Crystal record: Pb2Sn2STe3 (P4/mmm)

The starting structure is that of Pb4SSe3 (P4/mmm), with Se replaced by Te and half of the Pb replaced by Sn in one ordered arrangement.

How was it computed?
The geometry is from r2SCAN (VASP, 500 eV cutoff) under symmetry constraints. Values from PBEsol (GPAW), the machine-learned potential PET-OMAD-S and SCAN (GPAW) follow a separate relaxation.

Computing times, on virtual CPUs of a shared Intel Xeon server
Method | k-points | One run
r2SCAN (VASP) | 8×8×3 | not given
PBEsol (GPAW) | 8×8×3 | 2.6 min on 2 CPUs
SCAN (GPAW) | 8×8×3 | 3.8 min on 8 CPUs
PET-OMAD-S | n/a | under 1 s on 1 CPU
One run is the wall time to compute the 8-atom cell from scratch, at fixed geometry with those k-points, plus any analysis of its bands, orbitals and charges, which differs between methods.

A machine-learned potential finds that this structure, once disturbed, distorts and gains at least 34 meV per atom. The formation energy's elemental references include the S8 molecule. Optical values are for the mean permittivity over polarisations, from direct transitions, broadened by 0.1 eV or more, and lack excitons, local fields and phonons. They have a k-mesh of their own (14×14×6), which can leave them a few per cent off. In tests on known crystals, the index and extinction at 193 nm were typically 0.1 off, and at times 0.6.

Where are the atoms?
The crystal is tetragonal (P4/mmm). Its primitive cell in fractional coordinates:
a, b, c = 4.497, 4.497, 12.602 Å; α, β, γ = 90°, 90°, 90°
S 0 0 0.5
Sn 0.5 0.5 0
Sn 0.5 0.5 0.5
Te 0.5 0.5 0.251
Te 0 0 0
Te 0.5 0.5 0.749
Pb 0 0 0.2654
Pb 0 0 0.7346

What does the calculation predict?
Property | Method and value
Formation energy (eV/atom) | r2SCAN gives −0.366, PBEsol gives −0.315, PET-OMAD-S gives −0.328, SCAN gives −0.291
Volume per atom (Å³) | r2SCAN gives 31.85, PBEsol gives 30.42, PET-OMAD-S gives 30.54, SCAN gives 31.27
Reflectance at 589 nm (%) | r2SCAN gives 64.3, PBEsol gives 68.4
Refractive index at 589 nm | r2SCAN gives 5.08, PBEsol gives 4.21
Extinction coefficient at 193 nm | r2SCAN gives 1.34, PBEsol gives 1.86
Bulk modulus (GPa) | PBEsol gives 48, PET-OMAD-S gives 44

It has no band gap in r2SCAN. LMBJ in the program VASP has no result, as it failed a test of convergence.

What is known of its stability?
At 0 K, PET-OMAD-S finds it unstable, with imaginary vibration at the zone centre (down to 117i cm⁻¹).